Relaxed structures: Li3Bi

In Li3Bi, every Bi atom was replaced by P or As. Each began in the structure of Li3Bi, and the atoms and the lattice relaxed within its symmetry.

Li3Bi (Fm-3m), relaxed in PW91 (SIESTA):
{"group": "Fm-3m", "cell": {"a": 6.754}, "sites": [["Bi", "4a", 0, 0, 0], ["Li", "4b", 0, 0, 0.5], ["Li", "8c", 0.25, 0.25, 0.25]]}

Li3P (Fm-3m), relaxed in PBEsol (GPAW) (doubtful):
{"group": "Fm-3m", "cell": {"a": 5.935}, "sites": [["Li", "4b", 0, 0, 0.5], ["Li", "8c", 0.25, 0.25, 0.25], ["P", "4a", 0, 0, 0]]}

Li3P (Fm-3m), relaxed in PBE (VASP):
{"group": "Fm-3m", "cell": {"a": 5.932}, "sites": [["Li", "4b", 0, 0, 0.5], ["Li", "8c", 0.25, 0.25, 0.25], ["P", "4a", 0, 0, 0]]}

Li3P (Fm-3m), relaxed in r2SCAN+D3(BJ) (GPAW):
{"group": "Fm-3m", "cell": {"a": 5.876}, "sites": [["Li", "4b", 0, 0, 0.5], ["Li", "8c", 0.25, 0.25, 0.25], ["P", "4a", 0, 0, 0]]}

Li3P (Fm-3m), relaxed in PW91 (SIESTA):
{"group": "Fm-3m", "cell": {"a": 5.997}, "sites": [["Li", "4b", 0, 0, 0.5], ["Li", "8c", 0.25, 0.25, 0.25], ["P", "4a", 0, 0, 0]]}

Li3As (Fm-3m), relaxed in r2SCAN+D3(BJ) (GPAW):
{"group": "Fm-3m", "cell": {"a": 6.051}, "sites": [["As", "4a", 0, 0, 0], ["Li", "4b", 0, 0, 0.5], ["Li", "8c", 0.25, 0.25, 0.25]]}

Li3As (Fm-3m), relaxed in PW91 (SIESTA):
{"group": "Fm-3m", "cell": {"a": 6.165}, "sites": [["As", "4a", 0, 0, 0], ["Li", "4b", 0, 0, 0.5], ["Li", "8c", 0.25, 0.25, 0.25]]}
